Computed properties of In6P5Sb (P3m1)

The starting structure is that of InP (P6_3mc), with 1/6 of the P replaced by Sb in one ordered arrangement.

We optimised the atoms and lattice with plane-wave r2SCAN in our DFT code, keeping the symmetry. For comparison we relaxed it with PBEsol (our DFT code).

Computing times, on virtual CPUs of a shared AMD EPYC server
Method | k-points | One run
r2SCAN (our DFT code) | 7×7×1 | 54 s on 1 CPU
PBEsol (our DFT code) | 7×7×1 | 23 s on 1 CPU
TPSS (VASP) | 7×7×1 | not given
MS-B86bl (VASP) | 7×7×1 | not given
revM11 (VASP) | 4×4×1 | not given
HSE06 (VASP) | 4×4×1 | not given
One run is the wall time to compute the 12-atom cell from scratch, at fixed geometry with those k-points, plus any analysis of its bands, orbitals and charges, which differs between methods.

The formation energy's elemental references include orthorhombic P. For the thermal conductivity, force constants were fitted to randomly displaced supercells, with k-meshes of their own, for the phonons' Boltzmann equation with three-phonon, four-phonon and isotope scattering. The crystal is perfect, ordered and at its 0 K volume, and conduction and scattering by electrons are left out. With r2SCAN or PBEsol, half of about 90 measured crystals came within a fifth and nine in ten within a factor of 2, not counting the softest and most anharmonic, for which no value is given. Where a gap was too narrow for Born charges, long-range dipole forces are left out, which in tests changed a value by up to about 10%. A random alloy can conduct several times less than an ordered one, and tens of times less if its masses differ widely. A learned potential lacks long-range dipole forces, and is typically 10 to 25% from DFT.

Formation energy (eV/atom): r2SCAN gives −0.313, PBEsol gives −0.149
Volume per atom (Å³): r2SCAN gives 27.23, PBEsol gives 26.80
Mean lattice thermal conductivity at 300 K (W/(m K)): r2SCAN gives 17.1, PBEsol gives 11.0
Bulk modulus (GPa): PBEsol gives 61

It has no band gap in r2SCAN. revM11 typically makes a semiconductor's gap 4.3 eV too wide. The hybrid revM11 in the program VASP disagrees on the band gap, giving 4.09 eV.

At 0 K, r2SCAN finds no imaginary vibration at the zone centre.

Trigonal, P3m1 (No. 156), with a = 4.239 Å, c = 20.996 Å
P 1c (2/3, 1/3, 0.2917), 1b (1/3, 2/3, 0.1299), 1c (2/3, 1/3, 0.6154), 1b (1/3, 2/3, 0.4535), 1c (2/3, 1/3, 0.9682)
In 1c (2/3, 1/3, 0.1694), 1b (1/3, 2/3, 0.0076), 1c (2/3, 1/3, 0.4927), 1b (1/3, 2/3, 0.3310), 1c (2/3, 1/3, 0.8469), 1b (1/3, 2/3, 0.6544)
Sb 1b (1/3, 2/3, 0.7891)